Relaxed structures: Ti2HfCN2

The amount of Nb in strained Ti2HfCN2 was varied, by putting it in place of one Ti atom (next to 6 N) in cells of 24 and 12 atoms. In each cell the atoms and the lattice normal to the strained plane relaxed.

Ti2HfCN2 (P3m1), under +1% of biaxial strain in the (0001) plane, relaxed in PBE (VASP):
{"group": "P3m1", "cell": {"a": 3.147, "c": 7.509}, "sites": [["C", "1a", 0, 0, 0.8229], ["Hf", "1b", "1/3", "2/3", 0.9979], ["N", "1b", "1/3", "2/3", 0.4957], ["N", "1c", "2/3", "1/3", 0.1789], ["Ti", "1a", 0, 0, 0.3445], ["Ti", "1c", "2/3", "1/3", 0.6602]]}

Nb substituting for Ti (next to 6 N) in Ti2HfCN2 (P3m1), under +1% of biaxial strain in the (0001) plane, 12.5% Nb, relaxed in PBE (VASP):
{"group": "P3m1", "cell": {"a": 6.293, "c": 7.537}, "sites": [["C", "1a", 0, 0, 0.8229], ["C", "3d", 0, 0.5, 0.8231], ["Hf", "1c", "2/3", "1/3", 0.9974], ["Hf", "3d", 0.1668, 0.3336, 0.9968], ["N", "1b", "1/3", "2/3", 0.1783], ["N", "1c", "2/3", "1/3", 0.4958], ["N", "3d", 0.1699, 0.3399, 0.4981], ["N", "3d", 0.3369, 0.1684, 0.1773], ["Nb", "1a", 0, 0, 0.3463], ["Ti", "1b", "1/3", "2/3", 0.6589], ["Ti", "3d", 0.3338, 0.1669, 0.6605], ["Ti", "3d", 0.5004, 0.0009, 0.3443]]}

Nb substituting for Ti (next to 6 N) in Ti2HfCN2 (P3m1), under +1% of biaxial strain in the (0001) plane, 25% Nb, relaxed in PBE (VASP):
12
Lattice="1.5733 -2.7251 0 1.5733 2.7251 0 0 0 15.186" pbc="T T T"
N 1.573 0.908 1.285
Nb 1.573 -0.908 2.604
N 0 0 3.855
Ti 1.573 0.908 5.061
C 1.573 -0.908 6.287
Hf 0 0 7.614
N 1.573 0.908 8.962
Ti 1.573 -0.908 10.208
N 0 0 11.345
Ti 1.573 0.908 12.573
C 1.573 -0.908 13.803
Hf 0 0 15.111
